MgSc2O4 (Imma)

This crystal was modelled from MgY2O4 (Imma; itself made from MgIn2O4 by substitution) by replacing Y by Sc.

How was it computed?
Our DFT code relaxed the cell in r2SCAN, with our DFT code's soft PAW datasets, plane waves to 500 eV, Gaussian smearing of 0.02 eV. A copy was also relaxed with the hybrid HSE06 (our DFT code).

Computing times, on virtual CPUs of a shared AMD EPYC server
Method | k-points | One run
r2SCAN (our DFT code) | 6×6×6 | 53 s on 1 CPU
r2SCAN+D3(BJ)-ATM (our DFT code) | 6×6×6 | 36 s on 1 CPU
DD-RSH-CAM (VASP) | 3×3×3 | not given
HSE06 (our DFT code) | 3×3×3 | 61 s on 1 CPU
One run is the wall time to compute the 14-atom cell from scratch, at fixed geometry with those k-points, plus any analysis of its bands, orbitals and charges, which differs between methods. One run of DD-RSH-CAM (VASP) leaves out the run for its permittivity. Semilocal runs correct the energies, forces and stresses of HSE06 (our DFT code) for a coarse k-mesh, and a single run's time leaves them out.

For the thermal conductivity, force constants were fitted to randomly displaced supercells, with k-meshes of their own, for the phonons' Boltzmann equation with three-phonon, four-phonon and isotope scattering. The crystal is perfect, ordered and at its 0 K volume, and conduction and scattering by electrons are left out. With r2SCAN or PBEsol, half of about 90 measured crystals came within a fifth and nine in ten within a factor of 2, not counting the softest and most anharmonic, for which no value is given. A learned potential lacks long-range dipole forces, and is typically 10 to 25% from DFT. The HSE06 k-mesh is coarse, which can put its gap about 0.05 eV off.

Where are the atoms?
data_MgSc2O4
_symmetry_space_group_name_H-M 'Imma'
_symmetry_Int_Tables_number 74
_cell_length_a 6.132
_cell_length_b 6.203
_cell_length_c 8.667
_cell_angle_alpha 90
_cell_angle_beta 90
_cell_angle_gamma 90
loop_
_atom_site_label
_atom_site_fract_x
_atom_site_fract_y
_atom_site_fract_z
O1 0 0.0155 0.2581
O2 0.267 0.25 0.0067
Mg1 0.25 0.25 0.25
Sc1 0 0.75 0.1283
Sc2 0 0 0.5

What does the calculation predict?
Band gap (eV): r2SCAN gives 4.76, HSE06 gives 6.07
Formation energy (eV/atom): r2SCAN gives −3.542, HSE06 gives −3.416
Volume per atom (Å³): r2SCAN gives 11.77, HSE06 gives 11.74
Mean lattice thermal conductivity at 300 K (W/(m K)): r2SCAN gives 17.95

In r2SCAN the gap is indirect; the valence edge is mainly O p; the conduction edge is mainly Sc d. The hybrid DD-RSH-CAM in the program VASP disagrees on the band gap, giving 7.93 eV.

What is known of its stability?
At 0 K, r2SCAN finds no imaginary vibration at the zone centre.